Relaxed structures: Ag2ZnSiH8

In Ag2ZnSiH8, every Ag atom was replaced by K or Au. Each began in the structure of Ag2ZnSiH8, and the atoms and the lattice relaxed within its symmetry.

Ag2ZnSiH8 (P3m1), unstable to distortion according to a learned potential, relaxed in r2SCAN+D3(BJ) (VASP):
{"group": "P3m1", "cell": {"a": 4.647, "c": 8.71}, "sites": [["Ag", "1b", "1/3", "2/3", 0.1759], ["Ag", "1c", "2/3", "1/3", 0.6006], ["H", "1b", "1/3", "2/3", 0.368], ["H", "1c", "2/3", "1/3", 0.8344], ["H", "3d", 0.1429, 0.2858, 0.61], ["H", "3d", 0.3212, 0.1606, 0.0699], ["Si", "1c", "2/3", "1/3", 0.0055], ["Zn", "1b", "1/3", "2/3", 0.5659]]}

Ag2ZnSiH8 (P3m1), unstable to distortion according to a learned potential, relaxed in PBE+D3(BJ) (VASP):
{"group": "P3m1", "cell": {"a": 4.605, "c": 8.784}, "sites": [["Ag", "1b", "1/3", "2/3", 0.1728], ["Ag", "1c", "2/3", "1/3", 0.6038], ["H", "1b", "1/3", "2/3", 0.3649], ["H", "1c", "2/3", "1/3", 0.8368], ["H", "3d", 0.1395, 0.279, 0.6093], ["H", "3d", 0.314, 0.157, 0.0717], ["Si", "1c", "2/3", "1/3", 0.0079], ["Zn", "1b", "1/3", "2/3", 0.5608]]}

K2ZnSiH8 (P3m1), unstable to distortion according to a learned potential, relaxed in PBE+D3(BJ) (VASP):
{"group": "P3m1", "cell": {"a": 5.732, "c": 7.266}, "sites": [["H", "1b", "1/3", "2/3", 0.2807], ["H", "1c", "2/3", "1/3", 0.902], ["H", "3d", 0.1812, 0.3625, 0.6041], ["H", "3d", 0.3811, 0.1905, 0.17], ["K", "1b", "1/3", "2/3", 0.9193], ["K", "1c", "2/3", "1/3", 0.5518], ["Si", "1c", "2/3", "1/3", 0.1072], ["Zn", "1b", "1/3", "2/3", 0.5069]]}

Au2ZnSiH8 (P3m1), unstable to distortion according to a learned potential, relaxed in PBE+D3(BJ) (VASP):
{"group": "P3m1", "cell": {"a": 4.265, "c": 10.17}, "sites": [["Au", "1b", "1/3", "2/3", 0.2158], ["Au", "1c", "2/3", "1/3", 0.6291], ["H", "1b", "1/3", "2/3", 0.3769], ["H", "1c", "2/3", "1/3", 0.835], ["H", "3d", 0.1389, 0.2779, 0.6331], ["H", "3d", 0.2882, 0.1441, 0.0349], ["Si", "1c", "2/3", "1/3", 0.9857], ["Zn", "1b", "1/3", "2/3", 0.5434]]}

K2ZnSiH8 (P3m1), held on the lattice of Ag2ZnSiH8, relaxed in r2SCAN+D3(BJ) (VASP):
{"group": "P3m1", "cell": {"a": 4.646, "c": 8.712}, "sites": [["H", "1b", "1/3", "2/3", 0.4462], ["H", "1c", "2/3", "1/3", 0.7681], ["H", "3d", 0.1415, 0.283, 0.6963], ["H", "3d", 0.3322, 0.1661, 0.0065], ["K", "1b", "1/3", "2/3", 0.1553], ["K", "1c", "2/3", "1/3", 0.5154], ["Si", "1c", "2/3", "1/3", 0.93], ["Zn", "1b", "1/3", "2/3", 0.6667]]}

K2ZnSiH8 (P3m1), held on the lattice of Ag2ZnSiH8, relaxed in PBE+D3(BJ) (VASP):
{"group": "P3m1", "cell": {"a": 4.605, "c": 8.788}, "sites": [["H", "1b", "1/3", "2/3", 0.4445], ["H", "1c", "2/3", "1/3", 0.7658], ["H", "3d", 0.1368, 0.2736, 0.698], ["H", "3d", 0.3265, 0.1633, 0.0045], ["K", "1b", "1/3", "2/3", 0.156], ["K", "1c", "2/3", "1/3", 0.5137], ["Si", "1c", "2/3", "1/3", 0.9278], ["Zn", "1b", "1/3", "2/3", 0.6746]]}
